Relaxed structures: ScGaAl2O6

In ScGaAl2O6, every Ga atom was replaced by In, La or Lu. Each began in the structure of ScGaAl2O6, and the atoms and the lattice relaxed within its symmetry.

ScInAl2O6 (R3), relaxed in PBEsol (VASP):
{"group": "R3", "cell": {"a": 5.11, "c": 13.254}, "sites": [["Al", "3a", 0, 0, 0.1508], ["Al", "3a", 0, 0, 0.6477], ["In", "3a", 0, 0, 0.3703], ["O", "9b", 0.0103, 0.6179, 0.9097], ["O", "9b", 0.0151, 0.4039, 0.412], ["Sc", "3a", 0, 0, 0.8662]]}

LaScAl2O6 (R3), relaxed in PBE (SIESTA):
{"group": "R3", "cell": {"a": 5.292, "c": 13.29}, "sites": [["Al", "3a", 0, 0, 0.1519], ["Al", "3a", 0, 0, 0.6474], ["La", "3a", 0, 0, 0.3962], ["O", "9b", 0.0135, 0.4538, 0.4096], ["O", "9b", 0.0645, 0.7305, 0.2365], ["Sc", "3a", 0, 0, 0.8663]]}

LuScAl2O6 (R3), relaxed in PBEsol (VASP):
{"group": "R3", "cell": {"a": 5.146, "c": 12.996}, "sites": [["Al", "3a", 0, 0, 0.15], ["Al", "3a", 0, 0, 0.6481], ["Lu", "3a", 0, 0, 0.3788], ["O", "9b", 0.0094, 0.6118, 0.9082], ["O", "9b", 0.014, 0.4186, 0.4104], ["Sc", "3a", 0, 0, 0.8675]]}

LuScAl2O6 (R3), relaxed in PBE (SIESTA):
{"group": "R3", "cell": {"a": 5.2, "c": 13.167}, "sites": [["Al", "3a", 0, 0, 0.1498], ["Al", "3a", 0, 0, 0.6478], ["Lu", "3a", 0, 0, 0.3785], ["O", "9b", 0.0094, 0.6131, 0.9083], ["O", "9b", 0.0142, 0.4179, 0.4106], ["Sc", "3a", 0, 0, 0.8672]]}

ScInAl2O6 (R3), held on the lattice of ScGaAl2O6, relaxed in PBEsol (VASP):
{"group": "R3", "cell": {"a": 4.979, "c": 13.245}, "sites": [["Al", "3a", 0, 0, 0.1516], ["Al", "3a", 0, 0, 0.6489], ["In", "3a", 0, 0, 0.3708], ["O", "9b", 0.0091, 0.6145, 0.9092], ["O", "9b", 0.0135, 0.4067, 0.4115], ["Sc", "3a", 0, 0, 0.8666]]}

ScInAl2O6 (R3), held on the lattice of ScGaAl2O6, relaxed in PBE (SIESTA):
{"group": "R3", "cell": {"a": 5.039, "c": 13.365}, "sites": [["Al", "3a", 0, 0, 0.3517], ["Al", "3a", 0, 0, 0.8482], ["In", "3a", 0, 0, 0.6273], ["O", "9b", 0.0603, 0.7184, 0.4246], ["O", "9b", 0.076, 0.347, 0.922], ["Sc", "3a", 0, 0, 0.133]]}
